Relaxed structures: NaNiO6I

Films of NaNiO6I with (11-20) faces were cut to different thicknesses. Each has the bulk's composition, and bare surfaces. The in-plane lattice was held at the bulk's, and all atoms relaxed.

NaNiO6I (P312), relaxed in HSE06:
{"group": "P312", "cell": {"a": 4.914, "c": 5.28}, "sites": [["I", "1f", "2/3", "1/3", 0.5], ["Na", "1a", 0, 0, 0], ["Ni", "1d", "1/3", "2/3", 0.5], ["O", "6l", 0.0029, 0.3745, 0.6965]]}

The (11-20) surface of NaNiO6I (P312), 7.4 Å film, spin-polarized, relaxed in HSE06:
27
Lattice="5.2791 0 0 0 8.5105 0 0 0 19.8312" pbc="T T F"
O 2.906 6.072 6.073
O 3.705 2.616 6.541
O 3.776 8.491 6.796
Ni 2.8 1.418 7.424
I 2.712 7.118 7.467
Na 0.023 4.055 7.643
O 1.55 8.489 7.835
O 1.751 2.716 8.252
O 1.626 5.853 8.374
O 3.741 6.887 8.989
O 3.79 1.599 9.145
O 3.696 4.28 9.35
Na 0 0.018 9.916
I 2.64 2.796 9.916
Ni 2.64 5.654 9.916
O 1.583 4.28 10.482
O 1.489 1.599 10.686
O 1.538 6.887 10.842
O 3.653 5.853 11.457
O 3.528 2.716 11.579
O 3.729 8.489 11.996
Na 5.256 4.055 12.188
Ni 2.479 1.418 12.407
I 2.567 7.118 12.364
O 1.503 8.491 13.035
O 1.574 2.616 13.29
O 2.373 6.072 13.758

The (11-20) surface of NaNiO6I (P312), 7.4 Å film, spin-polarized, relaxed in PBEsol:
27
Lattice="5.2524 0 0 0 8.5703 0 0 0 19.8312" pbc="T T F"
O 3.104 6.094 6.094
O 3.684 2.612 6.505
O 3.839 0.01 6.792
Ni 2.836 1.466 7.376
I 2.763 7.178 7.463
Na 0.004 4.084 7.584
O 1.586 0.012 7.819
O 1.705 2.681 8.238
O 1.635 5.884 8.336
O 3.762 6.945 9.038
O 3.793 1.6 9.12
O 3.709 4.306 9.349
Na 0 0.012 9.916
I 2.626 2.816 9.916
Ni 2.626 5.699 9.916
O 1.544 4.306 10.482
O 1.459 1.6 10.711
O 1.49 6.945 10.794
O 3.617 5.884 11.495
O 3.548 2.681 11.593
O 3.667 0.012 12.012
Na 5.248 4.084 12.247
I 2.49 7.178 12.368
Ni 2.416 1.466 12.456
O 1.413 0.01 13.04
O 1.569 2.612 13.326
O 2.149 6.094 13.737

The (11-20) surface of NaNiO6I (P312), 7.4 Å film, spin-polarized, relaxed in r2SCAN:
27
Lattice="5.1952 0 0 0 8.5446 0 0 0 19.8312" pbc="T T F"
O 3.142 6.028 6.155
O 3.63 2.632 6.523
O 3.777 0.005 6.776
Ni 2.77 1.441 7.397
I 2.746 7.143 7.47
Na 0 4.125 7.578
O 1.551 8.518 7.836
O 1.678 2.705 8.253
O 1.614 5.865 8.333
O 3.729 6.934 9.035
O 3.748 1.598 9.124
O 3.67 4.293 9.348
Na 0 0.023 9.916
I 2.598 2.806 9.916
Ni 2.598 5.677 9.916
O 1.526 4.293 10.483
O 1.447 1.598 10.708
O 1.466 6.934 10.796
O 3.581 5.865 11.498
O 3.518 2.705 11.578
O 3.644 8.518 11.995
Na 0 4.125 12.253
Ni 2.425 1.441 12.435
I 2.449 7.143 12.361
O 1.418 0.005 13.055
O 1.566 2.632 13.309
O 2.053 6.028 13.676

The (11-20) surface of NaNiO6I (P312), 9.9 Å film, spin-polarized, relaxed in HSE06:
36
Lattice="5.2791 0 0 0 8.5105 0 0 0 22.3052" pbc="T T F"
O 2.897 6.115 6.007
O 3.651 2.644 6.606
O 3.764 0.013 6.78
I 2.737 7.112 7.44
Ni 2.773 1.406 7.467
Na 0.056 4.06 7.657
O 1.563 8.463 7.857
O 1.689 5.817 8.337
O 1.695 2.647 8.364
O 3.816 6.855 8.92
O 3.789 1.581 9.174
O 3.739 4.253 9.335
Na 0.041 0.008 9.934
I 2.688 2.818 9.947
Ni 2.698 5.668 9.892
O 1.633 4.294 10.502
O 1.683 6.981 10.709
O 1.581 1.605 10.864
O 3.698 5.86 11.441
O 3.596 2.726 11.596
O 3.646 0.039 11.803
Ni 2.581 1.413 12.413
Na 5.238 4.263 12.371
I 2.591 7.074 12.358
O 1.54 8.509 12.97
O 1.49 5.837 13.131
O 1.463 2.599 13.385
O 3.584 6.902 13.942
O 3.59 1.562 13.969
O 3.716 4.207 14.449
Na 5.224 8.315 14.648
Ni 2.506 5.661 14.838
I 2.542 2.857 14.866
O 1.515 4.268 15.526
O 1.628 6.899 15.699
O 2.382 1.86 16.298

The (11-20) surface of NaNiO6I (P312), 9.9 Å film, spin-polarized, relaxed in PBEsol:
36
Lattice="5.2524 0 0 0 8.5703 0 0 0 22.3052" pbc="T T F"
O 2.793 6.206 5.93
O 3.58 2.639 6.583
O 3.737 0.031 6.749
Ni 2.753 1.459 7.429
I 2.672 7.182 7.409
Na 0.022 4.056 7.594
O 1.521 0.004 7.863
O 1.626 5.851 8.313
O 1.614 2.613 8.364
O 3.788 6.895 8.902
O 3.763 1.58 9.149
O 3.705 4.276 9.291
Ni 2.666 5.704 9.864
Na 0.039 8.569 9.908
I 2.648 2.834 9.958
O 1.58 4.328 10.508
O 1.648 7.026 10.7
O 1.546 1.597 10.902
O 3.707 5.882 11.403
O 3.605 2.741 11.605
O 3.672 0.043 11.797
I 2.605 7.119 12.347
Ni 2.587 1.419 12.441
Na 5.214 4.284 12.398
O 1.547 8.561 13.014
O 1.489 5.865 13.157
O 1.465 2.609 13.403
O 3.638 6.898 13.941
O 3.626 1.566 13.993
O 3.732 4.289 14.443
Na 5.23 8.342 14.712
I 2.58 2.896 14.897
Ni 2.499 5.744 14.876
O 1.515 4.316 15.557
O 1.673 6.924 15.722
O 2.46 1.921 16.375

The (11-20) surface of NaNiO6I (P312), 9.9 Å film, spin-polarized, relaxed in r2SCAN:
36
Lattice="5.1952 0 0 0 8.5446 0 0 0 22.3052" pbc="T T F"
O 3.209 6.041 6.128
O 3.596 2.654 6.571
O 3.781 0.031 6.757
Ni 2.758 1.428 7.422
I 2.791 7.136 7.454
Na 0.035 4.137 7.57
O 1.58 8.497 7.847
O 1.637 2.647 8.333
O 1.672 5.852 8.308
O 3.807 6.914 8.992
O 3.76 1.588 9.138
O 3.711 4.275 9.321
Na 0.059 0.012 9.936
I 2.646 2.83 9.923
Ni 2.66 5.691 9.903
O 1.575 4.307 10.492
O 1.626 7.001 10.727
O 1.543 1.589 10.839
O 3.652 5.862 11.466
O 3.569 2.728 11.578
O 3.62 0.034 11.813
Ni 2.535 1.419 12.402
Na 5.136 4.284 12.369
I 2.549 7.102 12.382
O 1.484 0.003 12.984
O 1.435 5.86 13.168
O 1.388 2.642 13.313
O 3.523 1.58 13.998
O 3.558 6.919 13.972
O 3.615 4.225 14.458
Na 5.161 8.409 14.735
I 2.404 2.864 14.851
Ni 2.438 5.701 14.883
O 1.415 4.303 15.548
O 1.599 6.926 15.735
O 1.987 1.768 16.177
